Relaxed structures: Nb4CN3

Biaxial strain was applied to Nb4CN3 in the (100) plane. Positive strain is tensile. Indices refer to the conventional cell of the ordered crystal (Pm). The atoms and the rest of the lattice relaxed, so that the only stress is the imposed one.

Nb4CN3 (Pm), -0.5% biaxial strain in the (100) plane, relaxed in PBE (VASP):
{"group": "Pm", "cell": {"a": 5.382, "b": 3.082, "c": 6.015, "beta": 106.14}, "sites": [["C", "1b", 0.0354, 0.5, 0.3106], ["N", "1a", 0.3895, 0, 0.8661], ["N", "1a", 0.5353, 0, 0.304], ["N", "1b", 0.906, 0.5, 0.8695], ["Nb", "1a", 0.2751, 0, 0.5234], ["Nb", "1a", 0.7907, 0, 0.0656], ["Nb", "1b", 0.2945, 0.5, 0.069], ["Nb", "1b", 0.7734, 0.5, 0.5319]]}

Nb4CN3 (Pm), -1% biaxial strain in the (100) plane, relaxed in PBE (VASP):
{"group": "Pm", "cell": {"a": 5.396, "b": 3.067, "c": 5.984, "beta": 105.18}, "sites": [["C", "1b", 0.0329, 0.5, 0.3106], ["N", "1a", 0.3946, 0, 0.8658], ["N", "1a", 0.533, 0, 0.3042], ["N", "1b", 0.9107, 0.5, 0.8685], ["Nb", "1a", 0.2727, 0, 0.5239], ["Nb", "1a", 0.7915, 0, 0.0661], ["Nb", "1b", 0.2947, 0.5, 0.0687], ["Nb", "1b", 0.7701, 0.5, 0.5323]]}

Nb4CN3 (Pm), -1.5% biaxial strain in the (100) plane, relaxed in PBE (VASP):
{"group": "Pm", "cell": {"a": 5.406, "b": 3.051, "c": 5.957, "beta": 104.28}, "sites": [["C", "1b", 0.0306, 0.5, 0.3106], ["N", "1a", 0.3995, 0, 0.8653], ["N", "1a", 0.5308, 0, 0.3045], ["N", "1b", 0.915, 0.5, 0.8673], ["Nb", "1a", 0.2699, 0, 0.5247], ["Nb", "1a", 0.7923, 0, 0.0663], ["Nb", "1b", 0.2951, 0.5, 0.0685], ["Nb", "1b", 0.7668, 0.5, 0.5327]]}

Nb4CN3 (Pm), -1.5% biaxial strain in the (100) plane, other dimensions held, relaxed in PBE (VASP):
{"group": "Pm", "cell": {"a": 5.36, "b": 3.051, "c": 5.956, "beta": 106.72}, "sites": [["C", "1b", 0.035, 0.5, 0.3103], ["N", "1a", 0.3885, 0, 0.8665], ["N", "1a", 0.536, 0, 0.3042], ["N", "1b", 0.9057, 0.5, 0.8699], ["Nb", "1a", 0.2762, 0, 0.5233], ["Nb", "1a", 0.79, 0, 0.0649], ["Nb", "1b", 0.2944, 0.5, 0.0697], ["Nb", "1b", 0.7742, 0.5, 0.5311]]}
